Crystal record: MnRuGe2Si2 (Cmce)

The starting structure is that of RuSi2 (Cmce), with the Ru on one of its sites replaced by Mn, and the Si on one of its sites replaced by Ge.

Method
VASP relaxed the atoms and the lattice in PBE, with PBE PAW potentials (Si, Mn_pv, Ge_d, Ru_pv), a 520 eV cutoff, Gaussian smearing of 0.1 eV and 4×4×3 k-points along the computed cell's own vectors. The spins are collinear and spin–orbit coupling is left out, so no moment has an orbital part. An atom's moment is the part within a sphere round it, so the atoms' moments needn't add up to the cell's. In a test, such moments on V to Ni lay typically 0.2 to 0.4 μB from measured ordered moments. In a test, a search of spin orders like the one below ended with antiparallel spins for three in four known antiferromagnets, and with parallel ones for seven in eight ferromagnets.

Computing times, on virtual CPUs of a shared Intel Xeon server
Method | k-points | Work | Runs | Total CPU time
PBE (VASP) | 4×4×3 | 1 cell of 24 atoms, relaxed | 7 | 4.3 h
A total includes any relaxation, mostly from another method's geometry, and further runs for band edges, spin states, other properties or references, whose cells and meshes can differ.

The PBE formation energy is against the pure elements, each relaxed by the same method, and has no fitted corrections. In a test on known compounds, such values lay typically 0.05 eV per atom from measured enthalpies, and over 0.18 in one case of ten. It doesn't show whether the crystal is stable against other compounds.

Results
Property | Method and value
Net spin moment of the 24-atom cell | PBE gives 0.00 μB
Formation energy | PBE gives −0.182 eV/atom
Volume | PBE gives 14.81 Å³ per atom

In PBE the state given has antiparallel spins that cancel, and a gap at the computed k-points. Its spins started with sizes of 4 μB on Mn. The crystal was first relaxed from a start with parallel spins, and two other patterns of signs were then tried at that geometry. The lower lay 30 meV per atom of Mn below the first state, so it was relaxed in its turn and is the one given. The first had parallel spins, with a net moment of 4.02 μB for this cell. An order that wasn't tried may lie lower. The relaxation kept the symmetry of the atoms and their starting spins. Any distortions of under 0.02 Å were then averaged out.

Structure
The crystal is orthorhombic (Cmce). Its 24-atom cell in fractional coordinates:
a, b, c = 6.601, 6.601, 8.394 Å; α, β, γ = 90°, 90°, 76.4°
Si 0.651 0.1012 0.5516
Si 0.151 0.6012 0.9484
Si 0.1012 0.651 0.4484
Si 0.8988 0.349 0.5516
Si 0.849 0.3988 0.0516
Si 0.6012 0.151 0.0516
Si 0.3988 0.849 0.9484
Si 0.349 0.8988 0.4484
Mn 0.6845 0.3155 0.3235
Mn 0.1845 0.8155 0.1765
Mn 0.3155 0.6845 0.6765
Mn 0.8155 0.1845 0.8235
Ge 0.0722 0.1757 0.2751
Ge 0.3243 0.4278 0.2249
Ge 0.5722 0.6757 0.2249
Ge 0.9278 0.8243 0.7249
Ge 0.8243 0.9278 0.2751
Ge 0.1757 0.0722 0.7249
Ge 0.6757 0.5722 0.7751
Ge 0.4278 0.3243 0.7751
Ru 0.2837 0.2837 0.5
Ru 0.2163 0.2163 0
Ru 0.7163 0.7163 0.5
Ru 0.7837 0.7837 0

Spin moments in μB, in the same order of atoms:
PBE: 0.00 0.00 0.00 0.00 0.00 0.00 0.00 0.00 1.57 −1.57 1.57 −1.57 0.00 0.00 0.00 0.00 0.00 0.00 0.00 0.00 0.02 −0.02 0.02 −0.02